Relaxed structures: Cu4TeSe5

One point defect at a time was put into Cu4TeSe5: Se vacancy (next to 4 Cu); Te vacancy. The perfect cell has 40 atoms. Its lattice was held, and the atoms relaxed.

Cu4TeSe5 (Pmmn), relaxed in r2SCAN:
{"group": "Pmmn", "origin": 2, "cell": {"a": 7.692, "b": 8.288, "c": 6.575}, "sites": [["Cu", "4e", 0.25, 0.5082, 0.9948], ["Cu", "4f", 0.0178, 0.75, 0.551], ["Se", "2b", 0.25, 0.75, 0.779], ["Se", "8g", 0.0018, 0.6062, 0.2273], ["Te", "2a", 0.25, 0.25, 0.2286]]}

Cu4TeSe5 (Pmmn), relaxed in PBEsol:
{"group": "Pmmn", "origin": 2, "cell": {"a": 7.609, "b": 8.142, "c": 6.507}, "sites": [["Cu", "4e", 0.25, 0.5081, 0.9924], ["Cu", "4f", 0.0164, 0.75, 0.5485], ["Se", "2b", 0.25, 0.75, 0.7778], ["Se", "8g", 0.0025, 0.6013, 0.2275], ["Te", "2a", 0.25, 0.25, 0.2265]]}

A neutral Se vacancy (next to 4 Cu) in Cu4TeSe5 (Pmmn), 40-atom cell, relaxed in r2SCAN:
39
Lattice="-7.6921 0 -6.575 7.6921 0 -6.575 0 -8.2877 -6.575" pbc="T T T"
Cu -2.148 -8.139 -16.405
Cu 2.153 -8.139 -16.405
Te 0.002 -8.178 -14.966
Se -3.828 -8.28 -14.674
Se 3.833 -8.28 -14.674
Se -1.919 -5.414 -14.459
Se 1.924 -5.414 -14.459
Cu -3.866 -6.336 -13.16
Cu 3.87 -6.336 -13.16
Cu 0.002 -6.309 -13.04
Cu 0.002 -2.187 -12.936
Se 0.002 -4.248 -11.712
Te -3.784 -4.112 -11.724
Te 3.789 -4.112 -11.724
Se -1.88 -7.171 -11.594
Se 1.885 -7.171 -11.594
Se -5.816 -6.452 -11.61
Se 5.821 -6.452 -11.61
Se -2.033 -1.605 -11.482
Se 2.037 -1.605 -11.482
Cu -1.744 -3.663 -10.191
Cu 1.749 -3.663 -10.191
Cu -5.584 -4.642 -10.103
Cu 5.589 -4.642 -10.103
Se -5.788 -3.076 -8.279
Se 5.793 -3.076 -8.279
Se -1.823 -5.268 -8.241
Se 1.828 -5.268 -8.241
Se -1.834 -2.94 -7.896
Se 1.839 -2.94 -7.896
Cu 0.002 -6.168 -6.677
Cu 0.002 -1.842 -6.65
Cu -3.838 -1.957 -6.643
Cu 3.843 -1.957 -6.643
Se -1.845 -1.247 -5.097
Se 1.85 -1.247 -5.097
Cu -1.984 -0.13 -2.903
Cu 1.989 -0.13 -2.903
Te 0.002 -0.151 -1.356

A neutral Se vacancy (next to 4 Cu) in Cu4TeSe5 (Pmmn), 40-atom cell, relaxed in PBEsol:
39
Lattice="-7.6094 0 -6.5068 7.6094 0 -6.5068 0 -8.1421 -6.5068" pbc="T T T"
Cu -2.103 -7.972 -16.234
Cu 2.108 -7.972 -16.234
Te 0.002 -8.066 -14.782
Se -3.771 -8.128 -14.534
Se 3.775 -8.128 -14.534
Se -1.895 -5.326 -14.317
Se 1.899 -5.326 -14.317
Cu -3.831 -6.227 -13.027
Cu 3.835 -6.227 -13.027
Cu 0.002 -6.212 -12.909
Cu 0.002 -2.158 -12.845
Se 0.002 -4.184 -11.589
Te -3.725 -4.038 -11.595
Te 3.729 -4.038 -11.595
Se -1.882 -7.02 -11.489
Se 1.887 -7.02 -11.489
Se -5.775 -6.327 -11.492
Se 5.78 -6.327 -11.492
Se -1.977 -1.57 -11.368
Se 1.982 -1.57 -11.368
Cu -1.715 -3.633 -10.055
Cu 1.72 -3.633 -10.055
Cu -5.566 -4.492 -10
Cu 5.571 -4.492 -10
Se -5.754 -2.937 -8.166
Se 5.759 -2.937 -8.166
Se -1.823 -5.248 -8.137
Se 1.828 -5.248 -8.137
Se -1.819 -2.888 -7.793
Se 1.824 -2.888 -7.793
Cu 0.002 -6.039 -6.603
Cu -3.833 -1.936 -6.61
Cu 3.838 -1.936 -6.61
Cu 0.002 -1.849 -6.527
Se -1.868 -1.271 -5.045
Se 1.873 -1.271 -5.045
Cu -1.973 -0.151 -2.9
Cu 1.978 -0.151 -2.9
Te 0.002 -0.127 -1.368

A neutral Te vacancy in Cu4TeSe5 (Pmmn), 40-atom cell, relaxed in r2SCAN:
{"group": "C2", "cell": {"a": 15.384, "b": 13.15, "c": 11.307, "beta": 132.87}, "sites": [["Cu", "4c", 0.1069, 0.2246, 0.4462], ["Cu", "4c", 0.1193, 0.5062, 0.2375], ["Cu", "4c", 0.1193, 0.7785, 0.9869], ["Cu", "4c", 0.1284, 0.9983, 0.761], ["Cu", "4c", 0.1346, 0.013, 0.2644], ["Cu", "4c", 0.1384, 0.4869, 0.7685], ["Cu", "4c", 0.1436, 0.2529, 0.0138], ["Cu", "4c", 0.1702, 0.727, 0.5566], ["Se", "4c", 0.0317, 0.1256, 0.8032], ["Se", "4c", 0.0518, 0.3989, 0.3597], ["Se", "4c", 0.0537, 0.6106, 0.8511], ["Se", "4c", 0.0638, 0.8725, 0.3672], ["Se", "4c", 0.1927, 0.6169, 0.1367], ["Se", "4c", 0.1939, 0.3785, 0.6405], ["Se", "4c", 0.1972, 0.8964, 0.6479], ["Se", "4c", 0.2418, 0.6097, 0.4849], ["Se", "4c", 0.2457, 0.8804, 0.9901], ["Se", "4c", 0.2474, 0.1221, 0.2181], ["Te", "2a", 0, 0.369, 0], ["Te", "2a", 0, 0.902, 0], ["Te", "2b", 0, 0.1135, 0.5]]}

A neutral Te vacancy in Cu4TeSe5 (Pmmn), 40-atom cell, relaxed in PBEsol:
{"group": "C2", "cell": {"a": 15.219, "b": 13.014, "c": 11.144, "beta": 133.06}, "sites": [["Cu", "4c", 0.1087, 0.2264, 0.45], ["Cu", "4c", 0.1191, 0.7767, 0.9845], ["Cu", "4c", 0.1201, 0.5062, 0.2367], ["Cu", "4c", 0.1275, 0.9978, 0.7619], ["Cu", "4c", 0.1347, 0.0105, 0.2653], ["Cu", "4c", 0.1356, 0.4875, 0.7659], ["Cu", "4c", 0.1443, 0.2527, 0.0171], ["Cu", "4c", 0.1657, 0.7283, 0.5495], ["Se", "4c", 0.0304, 0.1255, 0.8046], ["Se", "4c", 0.0519, 0.6106, 0.8464], ["Se", "4c", 0.0525, 0.3998, 0.3578], ["Se", "4c", 0.0591, 0.8748, 0.3577], ["Se", "4c", 0.1969, 0.8968, 0.6487], ["Se", "4c", 0.1972, 0.6161, 0.1406], ["Se", "4c", 0.1981, 0.3792, 0.6473], ["Se", "4c", 0.2421, 0.61, 0.4841], ["Se", "4c", 0.2477, 0.8802, 0.9919], ["Se", "4c", 0.2479, 0.1207, 0.2209], ["Te", "2a", 0, 0.3696, 0], ["Te", "2a", 0, 0.8998, 0], ["Te", "2b", 0, 0.1137, 0.5]]}
